Relaxed structures: AuMg

Biaxial strain was applied to AuMg in the (001) plane. Positive strain is tensile. The atoms and the rest of the lattice relaxed, so that the only stress is the imposed one.

AuMg (Pm-3m), relaxed in SOGGA (VASP):
{"group": "Pm-3m", "cell": {"a": 3.246}, "sites": [["Au", "1a", 0, 0, 0], ["Mg", "1b", 0.5, 0.5, 0.5]]}

AuMg (Pm-3m), relaxed in AM05+SOC (VASP):
{"group": "Pm-3m", "cell": {"a": 3.251}, "sites": [["Au", "1a", 0, 0, 0], ["Mg", "1b", 0.5, 0.5, 0.5]]}

AuMg (Pm-3m), relaxed in r2SCAN+SOC (our DFT code):
{"group": "Pm-3m", "cell": {"a": 3.261}, "sites": [["Au", "1a", 0, 0, 0], ["Mg", "1b", 0.5, 0.5, 0.5]]}

AuMg (Pm-3m), relaxed in HSE12+SOC (our DFT code):
{"group": "Pm-3m", "cell": {"a": 3.273}, "sites": [["Au", "1a", 0, 0, 0], ["Mg", "1b", 0.5, 0.5, 0.5]]}

AuMg (Pm-3m), relaxed in WC (SIESTA):
{"group": "Pm-3m", "cell": {"a": 3.278}, "sites": [["Au", "1a", 0, 0, 0], ["Mg", "1b", 0.5, 0.5, 0.5]]}

AuMg (Pm-3m), +0.75% biaxial strain in the (001) plane, relaxed in r2SCAN (our DFT code):
{"group": "P4/mmm", "cell": {"a": 3.296, "c": 3.233}, "sites": [["Au", "1b", 0, 0, 0.5], ["Mg", "1c", 0.5, 0.5, 0]]}

AuMg (Pm-3m), +0.75% biaxial strain in the (001) plane, relaxed in PBEsol (GPAW):
{"group": "P4/mmm", "cell": {"a": 3.285, "c": 3.22}, "sites": [["Au", "1b", 0, 0, 0.5], ["Mg", "1c", 0.5, 0.5, 0]]}

AuMg (Pm-3m), +0.75% biaxial strain in the (001) plane, relaxed in SOGGA (VASP):
{"group": "P4/mmm", "cell": {"a": 3.27, "c": 3.205}, "sites": [["Au", "1b", 0, 0, 0.5], ["Mg", "1c", 0.5, 0.5, 0]]}

AuMg (Pm-3m), +0.75% biaxial strain in the (001) plane, relaxed in r2SCAN+SOC (our DFT code):
{"group": "P4/mmm", "cell": {"a": 3.286, "c": 3.222}, "sites": [["Au", "1b", 0, 0, 0.5], ["Mg", "1c", 0.5, 0.5, 0]]}

AuMg (Pm-3m), +0.75% biaxial strain in the (001) plane, relaxed in HSE06 (our DFT code) (doubtful: the k-mesh, or the interpolation on it, may be too coarse):
{"group": "P4/mmm", "cell": {"a": 3.307, "c": 3.256}, "sites": [["Au", "1b", 0, 0, 0.5], ["Mg", "1c", 0.5, 0.5, 0]]}

AuMg (Pm-3m), +0.75% biaxial strain in the (001) plane, relaxed in HSE12+SOC (our DFT code) (doubtful: the k-mesh, or the interpolation on it, may be too coarse):
{"group": "P4/mmm", "cell": {"a": 3.297, "c": 3.244}, "sites": [["Au", "1b", 0, 0, 0.5], ["Mg", "1c", 0.5, 0.5, 0]]}

AuMg (Pm-3m), +0.75% biaxial strain in the (001) plane, relaxed in WC (SIESTA):
{"group": "P4/mmm", "cell": {"a": 3.302, "c": 3.24}, "sites": [["Au", "1b", 0, 0, 0.5], ["Mg", "1c", 0.5, 0.5, 0]]}

AuMg (Pm-3m), +1.5% biaxial strain in the (001) plane, relaxed in r2SCAN (our DFT code):
{"group": "P4/mmm", "cell": {"a": 3.32, "c": 3.197}, "sites": [["Au", "1b", 0, 0, 0.5], ["Mg", "1c", 0.5, 0.5, 0]]}

AuMg (Pm-3m), +1.5% biaxial strain in the (001) plane, relaxed in PBEsol (GPAW):
{"group": "P4/mmm", "cell": {"a": 3.309, "c": 3.188}, "sites": [["Au", "1b", 0, 0, 0.5], ["Mg", "1c", 0.5, 0.5, 0]]}

AuMg (Pm-3m), +1.5% biaxial strain in the (001) plane, relaxed in SOGGA (VASP):
{"group": "P4/mmm", "cell": {"a": 3.295, "c": 3.17}, "sites": [["Au", "1b", 0, 0, 0.5], ["Mg", "1c", 0.5, 0.5, 0]]}

AuMg (Pm-3m), +1.5% biaxial strain in the (001) plane, relaxed in r2SCAN+SOC (our DFT code):
{"group": "P4/mmm", "cell": {"a": 3.31, "c": 3.177}, "sites": [["Au", "1b", 0, 0, 0.5], ["Mg", "1c", 0.5, 0.5, 0]]}

AuMg (Pm-3m), +1.5% biaxial strain in the (001) plane, relaxed in WC (SIESTA):
{"group": "P4/mmm", "cell": {"a": 3.327, "c": 3.213}, "sites": [["Au", "1b", 0, 0, 0.5], ["Mg", "1c", 0.5, 0.5, 0]]}

AuMg (Pm-3m), +2.25% biaxial strain in the (001) plane, relaxed in r2SCAN (our DFT code):
{"group": "P4/mmm", "cell": {"a": 3.345, "c": 3.167}, "sites": [["Au", "1b", 0, 0, 0.5], ["Mg", "1c", 0.5, 0.5, 0]]}

AuMg (Pm-3m), +2.25% biaxial strain in the (001) plane, relaxed in PBEsol (GPAW):
{"group": "P4/mmm", "cell": {"a": 3.334, "c": 3.155}, "sites": [["Au", "1b", 0, 0, 0.5], ["Mg", "1c", 0.5, 0.5, 0]]}

AuMg (Pm-3m), +2.25% biaxial strain in the (001) plane, relaxed in SOGGA (VASP):
{"group": "P4/mmm", "cell": {"a": 3.319, "c": 3.138}, "sites": [["Au", "1b", 0, 0, 0.5], ["Mg", "1c", 0.5, 0.5, 0]]}

AuMg (Pm-3m), +2.25% biaxial strain in the (001) plane, relaxed in AM05+SOC (VASP):
{"group": "P4/mmm", "cell": {"a": 3.325, "c": 3.143}, "sites": [["Au", "1b", 0, 0, 0.5], ["Mg", "1c", 0.5, 0.5, 0]]}

AuMg (Pm-3m), +2.25% biaxial strain in the (001) plane, relaxed in r2SCAN+SOC (our DFT code):
{"group": "P4/mmm", "cell": {"a": 3.335, "c": 3.154}, "sites": [["Au", "1b", 0, 0, 0.5], ["Mg", "1c", 0.5, 0.5, 0]]}

AuMg (Pm-3m), +2.25% biaxial strain in the (001) plane, relaxed in HSE06 (our DFT code) (doubtful: the k-mesh, or the interpolation on it, may be too coarse):
{"group": "P4/mmm", "cell": {"a": 3.357, "c": 3.221}, "sites": [["Au", "1b", 0, 0, 0.5], ["Mg", "1c", 0.5, 0.5, 0]]}

AuMg (Pm-3m), +2.25% biaxial strain in the (001) plane, relaxed in HSE12+SOC (our DFT code) (doubtful: the k-mesh, or the interpolation on it, may be too coarse):
{"group": "P4/mmm", "cell": {"a": 3.347, "c": 3.205}, "sites": [["Au", "1b", 0, 0, 0.5], ["Mg", "1c", 0.5, 0.5, 0]]}

AuMg (Pm-3m), +2.25% biaxial strain in the (001) plane, relaxed in WC (SIESTA):
{"group": "P4/mmm", "cell": {"a": 3.352, "c": 3.182}, "sites": [["Au", "1b", 0, 0, 0.5], ["Mg", "1c", 0.5, 0.5, 0]]}

AuMg (Pm-3m), +2.25% biaxial strain in the (001) plane, other dimensions held, relaxed in r2SCAN (our DFT code):
{"group": "P4/mmm", "cell": {"a": 3.345, "c": 3.271}, "sites": [["Au", "1b", 0, 0, 0.5], ["Mg", "1c", 0.5, 0.5, 0]]}

AuMg (Pm-3m), +2.25% biaxial strain in the (001) plane, other dimensions held, relaxed in PBEsol (GPAW):
{"group": "P4/mmm", "cell": {"a": 3.334, "c": 3.261}, "sites": [["Au", "1b", 0, 0, 0.5], ["Mg", "1c", 0.5, 0.5, 0]]}

AuMg (Pm-3m), +2.25% biaxial strain in the (001) plane, other dimensions held, relaxed in SOGGA (VASP):
{"group": "P4/mmm", "cell": {"a": 3.319, "c": 3.246}, "sites": [["Au", "1b", 0, 0, 0.5], ["Mg", "1c", 0.5, 0.5, 0]]}

AuMg (Pm-3m), +2.25% biaxial strain in the (001) plane, other dimensions held, relaxed in r2SCAN+SOC (our DFT code):
{"group": "P4/mmm", "cell": {"a": 3.335, "c": 3.261}, "sites": [["Au", "1b", 0, 0, 0.5], ["Mg", "1c", 0.5, 0.5, 0]]}

AuMg (Pm-3m), +2.25% biaxial strain in the (001) plane, other dimensions held, relaxed in HSE06 (our DFT code):
{"group": "P4/mmm", "cell": {"a": 3.357, "c": 3.283}, "sites": [["Au", "1b", 0, 0, 0.5], ["Mg", "1c", 0.5, 0.5, 0]]}

AuMg (Pm-3m), +2.25% biaxial strain in the (001) plane, other dimensions held, relaxed in HSE12+SOC (our DFT code):
{"group": "P4/mmm", "cell": {"a": 3.347, "c": 3.273}, "sites": [["Au", "1b", 0, 0, 0.5], ["Mg", "1c", 0.5, 0.5, 0]]}

AuMg (Pm-3m), +2.25% biaxial strain in the (001) plane, other dimensions held, relaxed in WC (SIESTA):
{"group": "P4/mmm", "cell": {"a": 3.352, "c": 3.278}, "sites": [["Au", "1b", 0, 0, 0.5], ["Mg", "1c", 0.5, 0.5, 0]]}
